Crystal record: HfTi6N7 (I4/mmm)

The starting structure is that of TiN (Fm-3m), with 1/7 of the Ti replaced by Hf in one ordered arrangement.

r2SCAN: meta-GGA DFT (VASP), gave the structure
PBEsol: plane-wave DFT (Quantum ESPRESSO), relaxed for itself
PET-OMat-S: machine-learned potential, relaxed for itself
LDA: plane-wave DFT (VASP), relaxed for itself

Computing times, on virtual CPUs of a shared Intel Xeon server
Method | k-points | One run
r2SCAN (VASP) | 10×10×10 | not given
PBEsol (Quantum ESPRESSO) | 10×10×10 | 4.8 min on 16 CPUs
LDA (VASP) | 10×10×10 | not given
LAK (VASP) | 10×10×10 | not given
PET-OMat-S | n/a | under 1 s on 1 CPU
One run is the wall time to compute the 14-atom cell from scratch, at fixed geometry with those k-points, plus any analysis of its bands, orbitals and charges, which differs between methods.

The density of states is a broadened average over interpolated bands, and can be 20% or more from the value at the Fermi level itself.

The crystal is tetragonal (I4/mmm). Its primitive cell in fractional coordinates:
a, b, c = 3.034, 3.034, 15.172 Å; α, β, γ = 95.74°, 84.26°, 90°
N 0.785 0.215 0.43
N 0.215 0.785 0.57
N 0.6448 0.3552 0.7104
N 0.0736 0.9264 0.8529
N 0.5 0.5 0
N 0.9264 0.0736 0.1471
N 0.3552 0.6448 0.2896
Ti 0.8556 0.1444 0.2887
Ti 0.2854 0.7146 0.4291
Ti 0.7146 0.2854 0.5709
Ti 0.1444 0.8556 0.7113
Ti 0.5761 0.4239 0.8478
Ti 0.4239 0.5761 0.1522
Hf 0 0 0

Property | Method and value
Formation energy (eV/atom) | r2SCAN gives −1.966, PBEsol gives −1.939, PET-OMat-S gives −1.775, LDA gives −2.160
Volume per atom (Å³) | r2SCAN gives 9.88, PBEsol gives 9.66, PET-OMat-S gives 9.99, LDA gives 9.48
Bulk modulus (GPa) | PET-OMat-S gives 268
Density of states within 0.4 eV of E_F (states/eV per atom) | r2SCAN gives 0.41, PBEsol gives 0.40, LDA gives 0.40

It has no band gap in r2SCAN, and the states at the Fermi level are mainly Ti d.

At 0 K, PET-OMat-S finds no imaginary vibration in a supercell of 56 atoms.